Crystal record: MnCoPtAu (Pmmm)

MnCoPtAu was modelled from TiIrPtNi (Pmmm) by replacing Ni by Au, then replacing Ti by Mn, then replacing Ir by Co.

Method
The geometry is from r2SCAN (our DFT code, 500 eV cutoff) under symmetry constraints. Values from the hybrid HSEsol (our DFT code) and PBEsol (our DFT code) follow a separate relaxation.

Computing times, on virtual CPUs of a shared Intel Xeon server
Method | k-points | One run
r2SCAN (our DFT code) | 10×10×5 | 3.2 min on 2 CPUs
PBEsol (our DFT code) | 10×10×5 | 3.6 min on 1 CPU
r2SCAN (our DFT code, second run) | 10×10×5 | 2.9 min on 2 CPUs
OFR2 (VASP) | 10×10×5 | not given
HSEsol (our DFT code) | 8×8×4 | 2.1 min on 12 CPUs
PBEsol+DMFT (w2dynamics) | 10×8×4 | not given
One run is the wall time to compute the 8-atom cell from scratch, at fixed geometry with those k-points, plus any analysis of its bands, orbitals and charges, which differs between methods. DMFT's k-points and times are for primitive cells, which can have fewer atoms, and one run covers its bands and all the iterations of its loop.

r2SCAN tends to overstate a metal's moments. The formation energy's elemental references include antiferromagnetic fcc Mn. HSEsol tends to make a metal's bands too wide and its moments too large, so a GGA is often nearer to measurement. HSEsol is HSE06's screened hybrid on PBEsol in place of PBE. The density of states is a broadened average over interpolated bands, and can be 20% or more from the value at the Fermi level itself. Bulk MnCoPtAu was computed with one antiparallel order, which can lower its symmetry. At its relaxed geometry under PBEsol, the parallel order ends about 40 meV per magnetic atom lower, so the moment, gap and stability given are not the ground state's. That test may not hold for r2SCAN, which finds much larger moments. A review of the runs doubts the spin moment per atom, as the run may have ended in a false, metastable or unconverged electronic or spin state.

Structure
The crystal is orthorhombic, Pmmm (No. 47), with a = 3.887 Å, b = 4.024 Å, c = 7.575 Å. Its sites are Mn 1a (0, 0, 0), 1c (0, 0, 1/2); Au 2s (1/2, 0, 0.252); Co 1f (1/2, 1/2, 0), 1h (1/2, 1/2, 1/2); Pt 2r (0, 1/2, 0.248).

Properties
Formation energy (eV/atom): r2SCAN gives −0.253, PBEsol gives −0.004
Spin moment per atom (μB): r2SCAN gives 0.50, HSEsol gives 0.51, PBEsol gives 0.36
Volume per atom (Å³): r2SCAN gives 14.81, HSEsol gives 14.71, PBEsol gives 13.87
Bulk modulus (GPa): PBEsol gives 192
Density of states within 0.4 eV of E_F (states/eV per atom): r2SCAN gives 0.41, HSEsol gives 0.24, PBEsol gives 1.07
Shear modulus (GPa): PBEsol gives 87

It has no band gap in r2SCAN. It has none in HSEsol either. Dynamical mean-field theory (PBEsol+DMFT in w2dynamics; U = 7.3 eV and J = 0.88 eV on Co d; U = 6 eV and J = 0.76 eV on Mn d) describes the paramagnet at 600 K. Such results depend on U and J. The paramagnet is a bad metal, in which d electrons of Mn and Co scatter too strongly to form quasiparticles, so it has no mass enhancement. It has unscreened d moments of up to 4.0 μB.

Stability
At 0 K, r2SCAN finds no imaginary vibration at the zone centre.